Relaxed structures: VO2

Films of VO2 with (001) faces were cut to different thicknesses. Each has the bulk's composition, and bare surfaces. The in-plane lattice was held at the bulk's, and all atoms relaxed.

The (001) surface of VO2 (P42/mnm), 4.2 Å film, spin-polarized, relaxed in PBEsol (GPAW):
9
Lattice="4.5541 0 0 0 4.5541 0 0 0 15.8064" pbc="T T F"
O 3.541 1.013 6.544
O 1.013 3.541 6.544
V 2.277 2.277 6.728
V 0 0 7.903
O 1.3 1.3 7.903
O 3.254 3.254 7.903
V 2.277 2.277 9.078
O 3.541 1.013 9.263
O 1.013 3.541 9.263

The (001) surface of VO2 (P42/mnm), 5.6 Å film, spin-polarized, relaxed in PBEsol (GPAW):
12
Lattice="4.5541 0 0 0 4.5541 0 0 0 17.2096" pbc="T T F"
O 3.537 1.017 6.393
O 1.017 3.537 6.393
V 2.277 2.277 6.86
V 0 0 7.494
O 1.336 1.336 7.981
O 3.218 3.218 7.981
O 3.613 0.941 9.229
O 0.941 3.613 9.229
V 2.277 2.277 9.715
V 0 0 10.35
O 1.26 1.26 10.816
O 3.295 3.295 10.816

The (001) surface of VO2 (P42/mnm), 7.0 Å film, spin-polarized, relaxed in PBEsol (GPAW):
15
Lattice="4.5541 0 0 0 4.5541 0 0 0 18.6128" pbc="T T F"
O 3.535 1.019 6.498
O 1.019 3.535 6.498
V 2.277 2.277 6.83
V 0 0 7.723
O 1.317 1.317 7.95
O 3.237 3.237 7.95
O 3.656 0.899 9.306
V 2.277 2.277 9.306
O 0.899 3.656 9.306
O 1.317 1.317 10.663
O 3.237 3.237 10.663
V 0 0 10.89
V 2.277 2.277 11.783
O 3.535 1.019 12.115
O 1.019 3.535 12.115
